Crystal record: CaPdCuZn (R3m)

The starting structure is a calculated one from the Alexandria database (agm005212140).

How was it computed?
The DFT code relaxed the cell in r2SCAN, with the DFT code's soft PAW datasets, plane waves to 500 eV, Gaussian smearing of 0.1 eV. A copy was also relaxed with the hybrid HSE06.

Computing times, on virtual CPUs of a shared AMD EPYC server
Method | k-points | One run
r2SCAN | 11×11×11 | 87 s on 1 CPU
r2SCAN+SOC | 11×11×11 | 86 s on 2 CPUs
HSE06 | 9×9×9 | 55 s on 6 CPUs
One run is the wall time to compute the 4-atom cell from scratch, at fixed geometry with those k-points, plus any analysis of its bands, orbitals and charges, which differs between methods.

The plasma energy is the unscreened one, from the bands' slopes on the Fermi surface, which was sampled on a fine grid of its own, and not on the k-mesh. It is not the plasmon's energy, which is shifted by transitions between bands. Among metals that have been measured, Drude fits to optical data mostly come within 10% of such values for simple and noble metals. They are up to about 40% lower for transition metals and their compounds, and lower still for strongly correlated ones. The mean over directions is a root mean square, and can be far from the value in any one direction: here the values in the basal plane and along c differ by a factor of up to 1.5. The resistivity is only the part that phonons cause in a perfect, ordered crystal, by the Boltzmann equation with harmonic phonons and no thermal expansion. In tests, half of 74 compounds measured 1.1 to 2 times r2SCAN's value, or 1.2 to 2.1 times PBEsol's, in part from their defects. A quarter measured more, carbides often several times as much, and a few about a third less than was computed. The mean over directions is the inverse of the mean conductivity, and is near a polycrystal's value. HSE06 tends to make a metal's bands too wide and its moments too large, so a GGA is often nearer to measurement.

Where are the atoms?
{"space_group": "R3m (No. 160, hexagonal axes)", "abc_angstrom": [4.293, 4.293, 14.64], "angles": [90, 90, 120], "sites": [["Ca", "3a", 0, 0, 0.0001], ["Cu", "3a", 0, 0, 0.8051], ["Zn", "3a", 0, 0, 0.4985], ["Pd", "3a", 0, 0, 0.1985]]}

What does the calculation predict?
Property | r2SCAN | HSE06
Formation energy (eV/atom) | −0.410 | −0.459
Volume per atom (Å³) | 19.48 | 20.07
Resistivity from phonons at 300 K (mean over directions), in μΩ cm | 9.5 | n/a
Drude plasma energy (mean over directions), in eV | 6.35 | n/a

It has no band gap in r2SCAN. It has none in HSE06 either.

What is known of its stability?
At 0 K, r2SCAN finds no imaginary vibration in a supercell of 256 atoms.